Relaxed structures: RbI

In RbI, one I atom in 16 was replaced by Se, Br or Te. All runs used one cell of 32 atoms, in which the atoms and the lattice relaxed.

Se substituting for I in RbI (Fm-3m), 1 in 16, spin-polarized, relaxed in PBE (Quantum ESPRESSO):
{"group": "Im-3m", "cell": {"a": 14.93}, "sites": [["I", "6b", 0, 0, 0.5], ["I", "24h", 0, 0.2495, 0.2495], ["Rb", "8c", 0.25, 0.25, 0.25], ["Rb", "12d", 0, 0.25, 0.5], ["Rb", "12e", 0, 0, 0.2451], ["Se", "2a", 0, 0, 0]]}

Br substituting for I in RbI (Fm-3m), 1 in 16, relaxed in PBE (Quantum ESPRESSO):
{"group": "Im-3m", "cell": {"a": 14.916}, "sites": [["Br", "2a", 0, 0, 0], ["I", "6b", 0, 0, 0.5], ["I", "24h", 0, 0.2493, 0.2493], ["Rb", "8c", 0.25, 0.25, 0.25], ["Rb", "12d", 0, 0.25, 0.5], ["Rb", "12e", 0, 0, 0.243]]}

Te substituting for I in RbI (Fm-3m), 1 in 16, spin-polarized, relaxed in PBE (Quantum ESPRESSO):
{"group": "Im-3m", "cell": {"a": 14.982}, "sites": [["I", "6b", 0, 0, 0.5], ["I", "24h", 0, 0.2502, 0.2502], ["Rb", "8c", 0.25, 0.25, 0.25], ["Rb", "12d", 0, 0.25, 0.5], ["Rb", "12e", 0, 0, 0.2517], ["Te", "2a", 0, 0, 0]]}
